Relaxed structures: LiYF4

Films of LiYF4 were cut with (001) or (101) faces. Each has the bulk's composition, and bare surfaces. The in-plane lattice was held at the bulk's, and all atoms relaxed.

LiYF4 (I41/a), relaxed in r2SCAN+rVV10:
{"group": "I4_1/a", "origin": 2, "cell": {"a": 5.131, "c": 10.701}, "sites": [["F", "16f", 0.1634, 0.0293, 0.2938], ["Li", "4b", 0, 0.25, 0.625], ["Y", "4a", 0, 0.25, 0.125]]}

The (001) surface of LiYF4 (I41/a), 10.7 Å film, relaxed in r2SCAN+rVV10:
24
Lattice="5.1311 0 0 0 5.1311 0 0 0 22.7317" pbc="T T F"
F 1.453 1.175 6.438
F 3.678 3.956 6.438
Li 2.566 2.566 7.119
Y 0 0 7.413
F 3.977 1.718 8.154
F 1.154 3.413 8.154
F 1.113 0.825 9.222
F 4.018 4.306 9.222
Y 0 2.566 10.018
Li 2.566 0 10.054
F 3.405 1.449 10.879
F 1.727 3.682 10.879
F 0.839 1.449 11.853
F 4.292 3.682 11.853
Li 0 0 12.677
Y 2.566 2.566 12.713
F 3.679 0.825 13.51
F 1.452 4.306 13.51
F 1.411 1.718 14.578
F 3.72 3.413 14.578
Y 2.566 0 15.319
Li 0 2.566 15.613
F 4.018 1.175 16.294
F 1.113 3.956 16.294

The (101) surface of LiYF4 (I41/a), 9.3 Å film, relaxed in HSE06:
24
Lattice="5.176 0 0 -2.588 5.9628 0 0 0 21.1314" pbc="T T F"
F 1.39 2.547 6.139
F -1.924 4.997 6.809
F 3.309 0.387 6.922
Y 0.148 1.041 6.894
Li 2.564 3.417 7.385
F -0.892 2.649 8.048
F 1.317 1.268 8.696
Li 0.117 5.933 8.656
F 1.699 3.844 9.261
F 4.203 0.534 9.7
F -0.765 4.733 9.865
Y 0.029 2.587 10.084
Y 2.559 4.966 11.048
F 3.353 2.82 11.267
F 0.973 1.057 11.431
F 0.889 3.709 11.87
F 3.859 0.322 12.435
Li 2.471 1.62 12.476
F -1.696 4.904 13.084
Li 0.024 4.136 13.747
Y -0.148 0.549 14.238
F 1.868 1.203 14.21
F -0.664 2.556 14.322
F 1.198 5.006 14.992

The (101) surface of LiYF4 (I41/a), 9.3 Å film, relaxed in PBEsol:
24
Lattice="5.162 0 0 -2.581 5.9251 0 0 0 21.1314" pbc="T T F"
F 1.37 2.558 6.185
F 3.311 0.421 6.886
Y 0.16 1.055 6.975
F -1.851 4.989 6.994
Li 2.553 3.382 7.454
F -0.874 2.664 8.095
Li 0.116 5.832 8.602
F 1.381 1.305 8.747
F 1.666 3.849 9.247
F 4.246 0.53 9.625
F -0.734 4.721 9.917
Y 0.041 2.569 10.114
Y 2.54 4.936 11.018
F 3.315 2.784 11.214
F 0.916 1.05 11.506
F 0.915 3.656 11.884
F 3.781 0.275 12.385
Li 2.465 1.673 12.529
F -1.707 4.841 13.036
Li 0.028 4.123 13.678
F -0.73 2.517 14.137
Y -0.16 0.525 14.157
F 1.851 1.159 14.246
F 1.211 4.947 14.946

The (101) surface of LiYF4 (I41/a), 9.3 Å film, relaxed in r2SCAN:
24
Lattice="5.1577 0 0 -2.5789 5.9525 0 0 0 21.1314" pbc="T T F"
F 1.41 2.591 6.235
F 3.328 0.404 6.865
Y 0.182 1.065 6.997
F -1.789 5.027 7.105
Li 2.576 3.416 7.5
F -0.867 2.68 8.099
Li 0.103 5.82 8.568
F 1.421 1.318 8.776
F 1.662 3.873 9.23
F 4.266 0.53 9.578
F -0.711 4.749 9.941
Y 0.048 2.576 10.127
Y 2.53 4.964 11.004
F 3.29 2.791 11.191
F 0.892 1.058 11.553
F 0.917 3.667 11.901
F 3.736 0.27 12.356
Li 2.475 1.72 12.563
F -1.712 4.86 13.033
Li 0.003 4.124 13.631
F -0.789 2.513 14.026
Y -0.182 0.522 14.135
F 1.829 1.183 14.266
F 1.169 4.949 14.896

The (101) surface of LiYF4 (I41/a), 9.3 Å film, relaxed in r2SCAN+rVV10:
24
Lattice="5.1311 0 0 -2.5656 5.9339 0 0 0 21.1314" pbc="T T F"
F 1.426 2.593 6.296
F 3.348 0.373 6.846
Y 0.2 1.069 7.07
F -1.681 5.036 7.263
Li 2.584 3.417 7.547
F -0.849 2.693 8.128
Li 0.063 5.707 8.504
F 1.476 1.337 8.826
F 1.628 3.885 9.208
F 4.294 0.53 9.516
F -0.675 4.747 9.999
Y 0.063 2.562 10.155
Y 2.503 4.954 10.976
F 3.24 2.77 11.133
F 0.837 1.052 11.615
F 0.937 3.632 11.923
F 3.655 0.246 12.306
Li 2.502 1.81 12.627
F -1.717 4.823 13.003
Li -0.018 4.099 13.584
F -0.885 2.48 13.868
Y -0.2 0.513 14.061
F 1.784 1.209 14.285
F 1.139 4.923 14.835
